Relaxed structures: Bi3SbS2Te4

Films of Bi3SbS2Te4 with (010) faces were cut to different thicknesses. Each has the bulk's composition, and bare surfaces. Indices refer to the conventional cell of the ordered crystal (Cm). The in-plane lattice was held at the bulk's, and all atoms relaxed.

The (010) surface of Bi3SbS2Te4 (Cm), 8.4 Å film, relaxed in LDA (GPAW):
40
Lattice="7.2535 0.0003 0 -2.7708 19.219 0 0 0 19.3132" pbc="T T F"
Te 3.641 6.438 6.277
Te -1.398 15.595 6.342
Bi 1.092 7.77 6.55
Te 0.8 13.081 6.504
Te 0.863 19.201 6.468
S 6.112 3.214 6.685
Bi 3.314 11.553 6.666
Bi 3.584 17.494 6.741
Sb 0.882 1.814 6.775
S -1.395 9.787 6.8
Bi 4.736 1.909 8.386
Te 2.299 3.617 8.391
Bi 4.831 7.887 8.434
Sb -0.541 11.495 8.398
Bi -0.191 17.157 8.392
S 0.072 0.059 8.455
Te -0.103 5.973 8.464
Te 2.106 9.655 8.534
S 4.536 12.881 8.456
Te 2.335 15.613 8.554
Te 3.492 0.045 10.78
Te 3.72 6.004 10.759
Te -1.489 15.582 10.849
Sb 0.844 1.886 10.915
S 5.921 3.271 10.858
Bi 1.194 7.547 10.921
S -1.313 9.669 10.859
Bi 3.35 11.518 10.927
Te 0.913 13.227 10.922
Bi 3.445 17.496 10.879
S -0.009 0.178 12.513
Sb -0.503 11.424 12.538
Bi 4.699 1.943 12.648
Bi 4.969 7.885 12.572
S 4.727 12.823 12.628
Te 2.185 3.471 12.809
Te 2.248 9.592 12.845
Bi -0.294 17.38 12.764
Te -0.012 5.986 12.971
Te 2.256 16.048 13.037
